Crystal record: LaHfGe (P4/nmm)

This crystal was built from LaZrGe (P4/nmm) by replacing Zr by Hf.

Method
Structure relaxed by r2SCAN in a DFT program. Relaxed separately: the hybrid HSE06.

Computing times, on virtual CPUs of a shared Intel Xeon server
Method | k-points | One run
r2SCAN | 9×9×5 | 82 s on 1 CPU
r2SCAN+SOC | 9×9×5 | 3.2 min on 2 CPUs
HSE06 | 7×7×4 | 97 s on 4 CPUs
One run is the wall time to compute the 6-atom cell from scratch, at fixed geometry with those k-points, plus any analysis of its bands, orbitals and charges, which differs between methods.

The plasma energy is the unscreened one, from the bands' slopes on the Fermi surface, which was sampled on a fine grid of its own, and not on the k-mesh. It is not the plasmon's energy, which is shifted by transitions between bands. Among metals that have been measured, Drude fits to optical data mostly come within 10% of such values for simple and noble metals. They are up to about 40% lower for transition metals and their compounds, and lower still for strongly correlated ones. The mean over directions is a root mean square, and can be far from the value in any one direction: here the values in the basal plane and along c differ by a factor of up to 1.6. Spin-orbit coupling can matter with Hf: in tests on metals with 5d elements, it lowered the plasma energy by 5% typically and 17% at most. The product ρλ of resistivity and mean free path follows from the Fermi surface alone, which was sampled on a fine grid of its own, and not on the k-mesh. It assumes one mean free path λ for all electrons, and gives neither ρ nor λ by itself. The smaller it is, the less resistivity a thin film's or wire's surfaces add. As a guide to real films it is rough: among metals that have been measured, fits to resistivity against thickness match it for some, and are larger for most, at times tenfold. The mean over directions is a harmonic one, and can be far from the value in any one direction: here the values in the basal plane and along c differ by a factor of up to 2.5. Spin-orbit coupling can matter with Hf: in tests on W and Pt, it raised ρλ by 10 to 25%. HSE06 tends to make a metal's bands too wide and its moments too large, so a GGA is often nearer to measurement.

Properties
Formation energy (eV/atom): r2SCAN gives −0.664, HSE06 gives −0.667
Volume per atom (Å³): r2SCAN gives 25.25, HSE06 gives 25.46
Drude plasma energy (mean over directions), in eV: r2SCAN gives 2.57
Resistivity times mean free path, ρλ (mean over directions), in 10⁻¹⁶ Ω m²: r2SCAN gives 20.1

It has no band gap in r2SCAN, and the states at the Fermi level are mainly Hf d and La d. It has none in HSE06 either.

Stability
At 0 K, PBEsol in a DFT program finds an imaginary vibration in a supercell of 108 atoms, which may only come from too few k-points, though HSE06 finds no imaginary vibration at the zone centre.

Structure
The crystal is tetragonal (P4/nmm). Its primitive cell in extended XYZ format, in Å:
6
Lattice="4.288 0 0 0 4.288 0 0 0 8.2392" pbc="T T T"
Ge 2.144 0 6.338
Ge 0 2.144 1.902
Hf 0 0 0
Hf 2.144 2.144 0
La 2.144 0 2.897
La 0 2.144 5.342